Relaxed structures: La2Ru5Si4

One point defect at a time was put into La2Ru5Si4: Si interstitial; H interstitial. The perfect cell has 33 atoms. Its lattice was held, and the atoms relaxed.

La2Ru5Si4 (Fmmm), relaxed in PBEsol:
{"group": "Fmmm", "cell": {"a": 5.868, "b": 10.172, "c": 12.692}, "sites": [["La", "8i", 0, 0, 0.3702], ["Ru", "4a", 0, 0, 0], ["Ru", "8e", 0.25, 0.25, 0], ["Ru", "8f", 0.25, 0.25, 0.25], ["Si", "16m", 0, 0.1543, 0.1319]]}

A neutral Si interstitial in La2Ru5Si4 (Fmmm), 33-atom cell, relaxed in r2SCAN:
{"group": "Fmm2", "cell": {"a": 10.305, "b": 17.76, "c": 12.68}, "sites": [["La", "4a", 0, 0, 0.3435], ["La", "4a", 0, 0, 0.5821], ["La", "8c", 0, 0.1627, 0.1356], ["La", "8c", 0, 0.1712, 0.8748], ["Ru", "4a", 0, 0, 0.9971], ["Ru", "8b", 0.25, 0.25, 0.2457], ["Ru", "8b", 0.25, 0.25, 0.4968], ["Ru", "8c", 0, 0.1685, 0.4888], ["Ru", "16e", 0.2338, 0.0829, 0.7479], ["Ru", "16e", 0.2484, 0.0882, 0.506], ["Si", "4a", 0, 0, 0.7941], ["Si", "8d", 0.1627, 0, 0.1303], ["Si", "8d", 0.191, 0, 0.8876], ["Si", "16e", 0.1425, 0.1714, 0.6301], ["Si", "16e", 0.1601, 0.165, 0.3623]]}

A neutral Si interstitial in La2Ru5Si4 (Fmmm), 33-atom cell, relaxed in PBEsol:
{"group": "Fmm2", "cell": {"a": 10.172, "b": 17.604, "c": 12.692}, "sites": [["La", "4a", 0, 0, 0.3447], ["La", "4a", 0, 0, 0.5808], ["La", "8c", 0, 0.1624, 0.1356], ["La", "8c", 0, 0.1713, 0.8762], ["Ru", "4a", 0, 0, 0.9951], ["Ru", "8b", 0.25, 0.25, 0.2451], ["Ru", "8b", 0.25, 0.25, 0.496], ["Ru", "8c", 0, 0.168, 0.4875], ["Ru", "16e", 0.2312, 0.0826, 0.7468], ["Ru", "16e", 0.2491, 0.0889, 0.5079], ["Si", "4a", 0, 0, 0.7927], ["Si", "8d", 0.1592, 0, 0.1316], ["Si", "8d", 0.194, 0, 0.8881], ["Si", "16e", 0.1376, 0.172, 0.6314], ["Si", "16e", 0.1595, 0.1642, 0.3607]]}

A neutral H interstitial in La2Ru5Si4 (Fmmm), 33-atom cell, relaxed in r2SCAN:
{"group": "Fmm2", "cell": {"a": 12.68, "b": 17.76, "c": 10.305}, "sites": [["H", "4a", 0, 0, 0.344], ["La", "8d", 0.1342, 0, 0.5086], ["La", "16e", 0.1304, 0.1675, 0.9998], ["Ru", "4a", 0, 0, 0.0003], ["Ru", "8b", 0.25, 0.25, 0.2503], ["Ru", "8c", 0, 0.0828, 0.2517], ["Ru", "8c", 0, 0.0835, 0.7514], ["Ru", "8c", 0, 0.1667, 0.5004], ["Ru", "8c", 0, 0.249, 0.2486], ["Ru", "16e", 0.2497, 0.0834, 0.2507], ["Si", "8d", 0.1315, 0, 0.8447], ["Si", "8d", 0.1327, 0, 0.1529], ["Si", "16e", 0.1308, 0.1667, 0.6571], ["Si", "16e", 0.131, 0.1669, 0.3445]]}

A neutral H interstitial in La2Ru5Si4 (Fmmm), 33-atom cell, relaxed in PBEsol:
{"group": "Fmm2", "cell": {"a": 12.692, "b": 17.604, "c": 10.172}, "sites": [["H", "4a", 0, 0, 0.3447], ["La", "8d", 0.1333, 0, 0.5086], ["La", "16e", 0.1295, 0.1675, 0.9996], ["Ru", "4a", 0, 0, 0.9999], ["Ru", "8b", 0.25, 0.25, 0.2504], ["Ru", "8c", 0, 0.0832, 0.2506], ["Ru", "8c", 0, 0.0835, 0.7516], ["Ru", "8c", 0, 0.1666, 0.5005], ["Ru", "8c", 0, 0.2491, 0.2486], ["Ru", "16e", 0.2496, 0.0835, 0.2507], ["Si", "8d", 0.1329, 0, 0.8471], ["Si", "8d", 0.1334, 0, 0.1511], ["Si", "16e", 0.1319, 0.1667, 0.6551], ["Si", "16e", 0.1321, 0.1669, 0.3468]]}
